Relaxed structures: TiTa2Mo6

In TiTa2Mo6, one Mo atom in 18 was replaced by Cr, Mn or Ag. All runs used one cell of 27 atoms, in which the atoms and the lattice relaxed.

TiTa2Mo6 (P-31m), relaxed in r2SCAN+rVV10:
{"group": "P-31m", "cell": {"a": 7.701, "c": 2.802}, "sites": [["Mo", "6k", 0, 0.3314, 0.6553], ["Ta", "2c", "1/3", "2/3", 0], ["Ti", "1a", 0, 0, 0]]}

TiTa2Mo6 (P-31m), relaxed in HSE06:
{"group": "P-31m", "cell": {"a": 7.678, "c": 2.811}, "sites": [["Mo", "6k", 0, 0.331, 0.6528], ["Ta", "2c", "1/3", "2/3", 0], ["Ti", "1a", 0, 0, 0]]}

Cr substituting for Mo in TiTa2Mo6 (P-31m), 1 in 18, relaxed in r2SCAN:
27
Lattice="-3.8487 6.6584 2.8046 -3.8487 -6.6584 2.8046 7.6972 0 2.8044" pbc="T T T"
Mo -1.273 -2.207 0.968
Cr 2.554 0 0.977
Mo -1.273 2.207 0.968
Ta 3.842 -2.208 2.798
Ti 0.012 0 2.796
Ta 3.842 2.208 2.798
Mo 2.549 0 3.747
Mo 2.571 -4.453 3.772
Mo -1.276 -2.21 3.772
Mo -5.148 0 3.791
Mo -1.276 2.21 3.772
Mo 2.571 4.453 3.772
Mo -2.563 -4.475 4.632
Mo 1.274 -2.206 4.638
Mo -2.56 0 4.649
Mo 5.146 0 4.642
Mo 1.274 2.206 4.638
Mo -2.563 4.475 4.632
Ta -3.864 -2.193 5.618
Ta 3.847 -2.219 5.609
Ti -7.658 0 5.62
Ti -0.002 0 5.608
Ta -3.864 2.193 5.618
Ta 3.847 2.219 5.609
Mo -2.568 0 7.44
Mo 1.279 -2.197 7.454
Mo 1.279 2.197 7.454

Cr substituting for Mo in TiTa2Mo6 (P-31m), 1 in 18, relaxed in PBEsol:
27
Lattice="-3.8263 6.6193 2.777 -3.8263 -6.6193 2.777 7.6531 0 2.7777" pbc="T T T"
Mo -1.264 -2.192 0.953
Cr 2.537 0 0.962
Mo -1.264 2.192 0.953
Ta 3.82 -2.196 2.771
Ti 0.013 0 2.768
Ta 3.82 2.196 2.771
Mo 2.557 -4.429 3.729
Mo -1.268 -2.195 3.729
Mo -5.12 0 3.747
Mo 2.532 0 3.705
Mo -1.268 2.195 3.729
Mo 2.557 4.429 3.729
Mo -2.55 -4.449 4.593
Mo 1.266 -2.192 4.6
Mo -2.543 0 4.609
Mo 5.119 0 4.602
Mo 1.266 2.192 4.6
Mo -2.55 4.449 4.593
Ta -3.84 -2.183 5.562
Ta 3.826 -2.206 5.554
Ti -7.618 0 5.564
Ti 0 0 5.553
Ta -3.84 2.183 5.562
Ta 3.826 2.206 5.554
Mo 1.271 -2.182 7.388
Mo -2.55 0 7.374
Mo 1.271 2.182 7.388

Cr substituting for Mo in TiTa2Mo6 (P-31m), 1 in 18, relaxed in r2SCAN+rVV10:
27
Lattice="-3.8397 6.6429 2.7961 -3.8397 -6.6429 2.7961 7.6793 0 2.796" pbc="T T T"
Mo -1.27 -2.201 0.965
Cr 2.548 0 0.974
Mo -1.27 2.201 0.965
Ta 3.833 -2.203 2.79
Ti 0.012 0 2.788
Ta 3.833 2.203 2.79
Mo 2.543 0 3.735
Mo 2.565 -4.442 3.76
Mo -1.273 -2.205 3.76
Mo -5.136 0 3.779
Mo -1.273 2.205 3.76
Mo 2.565 4.442 3.76
Mo -2.557 -4.465 4.618
Mo 1.271 -2.201 4.625
Mo -2.554 0 4.635
Mo 5.135 0 4.628
Mo 1.271 2.201 4.625
Mo -2.557 4.465 4.618
Ta -3.855 -2.188 5.601
Ta 3.839 -2.214 5.592
Ti -7.64 0 5.603
Ti -0.002 0 5.591
Ta -3.855 2.188 5.601
Ta 3.839 2.214 5.592
Mo 1.276 -2.192 7.432
Mo -2.562 0 7.418
Mo 1.276 2.192 7.432

Cr substituting for Mo in TiTa2Mo6 (P-31m), 1 in 18, relaxed in HSE06:
27
Lattice="-3.827 6.6216 2.8077 -3.827 -6.6216 2.8077 7.6536 0 2.8072" pbc="T T T"
Mo -1.262 -2.191 0.976
Cr 2.534 0 0.979
Mo -1.262 2.191 0.976
Ta -3.828 -2.208 2.81
Ta 3.821 -2.196 2.804
Ti 0.008 0 2.803
Ta -3.828 2.208 2.81
Ta 3.821 2.196 2.804
Mo 2.556 -4.43 3.781
Mo -1.268 -2.197 3.783
Mo -5.122 0 3.798
Mo 2.532 0 3.759
Mo -1.268 2.197 3.783
Mo 2.556 4.43 3.781
Mo -2.549 -4.458 4.628
Mo 1.265 -2.193 4.635
Mo -2.54 0 4.646
Mo 5.121 0 4.64
Mo 1.265 2.193 4.635
Mo -2.549 4.458 4.628
Ta -3.847 -2.173 5.627
Ti -7.6 0 5.63
Ti -0.004 0 5.617
Ta -3.847 2.173 5.627
Mo -2.554 0 7.44
Mo 1.269 -2.186 7.453
Mo 1.269 2.186 7.453

Mn substituting for Mo in TiTa2Mo6 (P-31m), 1 in 18, relaxed in r2SCAN:
27
Lattice="-3.8478 6.6559 2.8039 -3.8478 -6.6559 2.8039 7.6915 0 2.7981" pbc="T T T"
Mo -1.268 -2.208 0.971
Mn 2.547 0 0.959
Mo -1.268 2.208 0.971
Ta 3.837 -2.203 2.793
Ti 0.007 0 2.795
Ta 3.837 2.203 2.793
Mo 2.544 0 3.728
Mo 2.569 -4.455 3.77
Mo -1.282 -2.212 3.772
Mo -5.145 0 3.782
Mo -1.282 2.212 3.772
Mo 2.569 4.455 3.77
Mo -2.569 -4.467 4.631
Mo 1.269 -2.209 4.63
Mo -2.559 0 4.649
Mo 5.145 0 4.632
Mo 1.269 2.209 4.63
Mo -2.569 4.467 4.631
Ta -3.875 -2.174 5.62
Ta 3.84 -2.213 5.6
Ti -7.623 0 5.628
Ti 0.001 0 5.604
Ta -3.875 2.174 5.62
Ta 3.84 2.213 5.6
Mo 1.273 -2.199 7.446
Mo -2.558 0 7.438
Mo 1.273 2.199 7.446

Mn substituting for Mo in TiTa2Mo6 (P-31m), 1 in 18, relaxed in PBEsol:
27
Lattice="-3.8277 6.6218 2.7729 -3.8277 -6.6218 2.7729 7.6519 0 2.768" pbc="T T T"
Mn 2.532 0 0.945
Mo -1.261 -2.195 0.954
Mo -1.261 2.195 0.954
Ta 3.818 -2.193 2.763
Ti 0.011 0 2.763
Ta 3.818 2.193 2.763
Mo 2.556 -4.434 3.723
Mo -1.273 -2.199 3.724
Mo -5.121 0 3.735
Mo 2.528 0 3.683
Mo -1.273 2.199 3.724
Mo 2.556 4.434 3.723
Mo -2.556 -4.445 4.586
Mo 1.261 -2.195 4.587
Mo -2.544 0 4.602
Mo 5.121 0 4.587
Mo 1.261 2.195 4.587
Mo -2.556 4.445 4.586
Ta 3.821 -2.203 5.539
Ti 0.002 0 5.541
Ta 3.821 2.203 5.539
Ta -3.852 -2.167 5.556
Ti -7.593 0 5.564
Ta -3.852 2.167 5.556
Mo 1.266 -2.184 7.371
Mo -2.544 0 7.362
Mo 1.266 2.184 7.371

Mn substituting for Mo in TiTa2Mo6 (P-31m), 1 in 18, relaxed in r2SCAN+rVV10:
27
Lattice="-3.8391 6.6407 2.7954 -3.8391 -6.6407 2.7954 7.6739 0 2.7894" pbc="T T T"
Mo -1.266 -2.202 0.967
Mn 2.542 0 0.955
Mo -1.266 2.202 0.967
Ta 3.828 -2.198 2.784
Ti 0.007 0 2.786
Ta 3.828 2.198 2.784
Mo 2.537 0 3.716
Mo 2.563 -4.445 3.758
Mo -1.279 -2.207 3.76
Mo -5.134 0 3.77
Mo -1.279 2.207 3.76
Mo 2.563 4.445 3.758
Mo -2.563 -4.458 4.617
Mo 1.266 -2.203 4.617
Mo -2.554 0 4.635
Mo 5.133 0 4.619
Mo 1.266 2.203 4.617
Mo -2.563 4.458 4.617
Ta -3.866 -2.169 5.603
Ta 3.831 -2.209 5.583
Ti -7.606 0 5.611
Ti 0.001 0 5.586
Ta -3.866 2.169 5.603
Ta 3.831 2.209 5.583
Mo 1.27 -2.193 7.424
Mo -2.553 0 7.416
Mo 1.27 2.193 7.424

Mn substituting for Mo in TiTa2Mo6 (P-31m), 1 in 18, relaxed in HSE06:
27
Lattice="-3.8309 6.6244 2.8038 -3.8309 -6.6244 2.8038 7.6555 0 2.795" pbc="T T T"
Mo -1.26 -2.194 0.977
Mn 2.532 0 0.958
Mo -1.26 2.194 0.977
Ta 3.819 -2.193 2.793
Ti -0.006 0 2.799
Ta 3.819 2.193 2.793
Mo 2.529 0 3.724
Mo 2.557 -4.438 3.775
Mo -1.276 -2.2 3.778
Mo -5.125 0 3.787
Mo -1.276 2.2 3.778
Mo 2.557 4.438 3.775
Mo -2.56 -4.449 4.621
Mo 1.26 -2.197 4.618
Mo -2.541 0 4.641
Mo 5.123 0 4.622
Mo 1.26 2.197 4.618
Mo -2.56 4.449 4.621
Ta -3.865 -2.153 5.623
Ta 3.82 -2.201 5.598
Ti -7.569 0 5.636
Ti -0.002 0 5.606
Ta -3.865 2.153 5.623
Ta 3.82 2.201 5.598
Mo 1.261 -2.191 7.435
Mo -2.544 0 7.428
Mo 1.261 2.191 7.435

Ag substituting for Mo in TiTa2Mo6 (P-31m), 1 in 18, relaxed in r2SCAN:
27
Lattice="-3.8638 6.7032 2.8245 -3.8638 -6.7032 2.8245 7.713 0 2.8039" pbc="T T T"
Ti 0.001 0 0.002
Mo -1.268 -2.225 0.979
Ag 2.525 0 0.985
Mo -1.268 2.225 0.979
Ta -0.005 -4.479 2.828
Ta 3.848 -2.219 2.81
Ti -0.005 0 2.824
Ta 3.848 2.219 2.81
Ta -0.005 4.479 2.828
Mo 2.575 -4.488 3.788
Mo -1.288 -2.228 3.796
Mo -5.157 0 3.77
Mo 2.539 0 3.813
Mo -1.288 2.228 3.796
Mo 2.575 4.488 3.788
Mo -2.624 -4.412 4.669
Mo 1.265 -2.229 4.662
Mo -2.554 0 4.654
Mo 5.166 0 4.65
Mo 1.265 2.229 4.662
Mo -2.624 4.412 4.669
Ta 3.847 -2.221 5.618
Ti 0.008 0 5.629
Ta 3.847 2.221 5.618
Mo 1.264 -2.236 7.466
Mo -2.504 0 7.482
Mo 1.264 2.236 7.466

Ag substituting for Mo in TiTa2Mo6 (P-31m), 1 in 18, relaxed in PBEsol:
27
Lattice="-3.8422 6.6672 2.7953 -3.8422 -6.6672 2.7953 7.6701 0 2.7753" pbc="T T T"
Ti 0.001 0 0.001
Mo -1.259 -2.21 0.962
Ag 2.513 0 0.973
Mo -1.259 2.21 0.962
Ta -0.006 -4.456 2.798
Ta 3.827 -2.206 2.783
Ti 0 0 2.793
Ta 3.827 2.206 2.783
Ta -0.006 4.456 2.798
Mo 2.56 -4.463 3.743
Mo 2.56 4.463 3.743
Mo -1.278 -2.216 3.751
Mo 2.523 0 3.773
Mo -1.278 2.216 3.751
Mo -2.607 -4.397 4.626
Mo 1.256 -2.216 4.619
Mo -2.537 0 4.61
Mo 5.14 0 4.609
Mo 1.256 2.216 4.619
Mo -2.607 4.397 4.626
Ta 3.826 -2.21 5.562
Ti 0.004 0 5.571
Ta 3.826 2.21 5.562
Mo 2.534 0 6.501
Mo 1.257 -2.223 7.393
Mo -2.492 0 7.41
Mo 1.257 2.223 7.393

Ag substituting for Mo in TiTa2Mo6 (P-31m), 1 in 18, relaxed in r2SCAN+rVV10:
27
Lattice="-3.8546 6.6874 2.8154 -3.8546 -6.6874 2.8154 7.6946 0 2.7948" pbc="T T T"
Ti 0.003 0 0.002
Mo -1.265 -2.22 0.975
Ag 2.52 0 0.98
Mo -1.265 2.22 0.975
Ta -0.006 -4.47 2.819
Ta 3.839 -2.213 2.801
Ti -0.004 0 2.814
Ta 3.839 2.213 2.801
Ta -0.006 4.47 2.819
Mo 2.569 -4.477 3.775
Mo -1.284 -2.223 3.783
Mo -5.146 0 3.759
Mo 2.533 0 3.797
Mo -1.284 2.223 3.783
Mo 2.569 4.477 3.775
Mo 1.262 -2.223 4.647
Mo -2.548 0 4.64
Mo 5.153 0 4.636
Mo 1.262 2.223 4.647
Mo -2.616 -4.405 4.654
Mo -2.616 4.405 4.654
Ta 3.838 -2.215 5.601
Ti 0.008 0 5.611
Ta 3.838 2.215 5.601
Mo 1.261 -2.23 7.444
Mo 1.261 2.23 7.444
Mo -2.5 0 7.458

Ag substituting for Mo in TiTa2Mo6 (P-31m), 1 in 18, relaxed in HSE06:
27
Lattice="-3.8416 6.6622 2.8332 -3.8416 -6.6622 2.8332 7.6653 0 2.8081" pbc="T T T"
Mo -1.259 -2.212 0.988
Ag 2.505 0 0.992
Mo -1.259 2.212 0.988
Ta -0.004 -4.45 2.839
Ta 3.823 -2.207 2.816
Ti -0.014 0 2.832
Ti 7.662 0 2.809
Ta 3.823 2.207 2.816
Ta -0.004 4.45 2.839
Mo 2.563 -4.466 3.803
Mo -1.281 -2.211 3.812
Mo -5.122 0 3.789
Mo 2.516 0 3.821
Mo -1.281 2.211 3.812
Mo 2.563 4.466 3.803
Mo -2.618 -4.376 4.675
Mo 1.256 -2.21 4.669
Mo -2.535 0 4.659
Mo 5.137 0 4.655
Mo 1.256 2.21 4.669
Mo -2.618 4.376 4.675
Ta 3.822 -2.204 5.628
Ti 0.012 0 5.644
Ta 3.822 2.204 5.628
Mo 1.251 -2.22 7.481
Mo -2.482 0 7.495
Mo 1.251 2.22 7.481
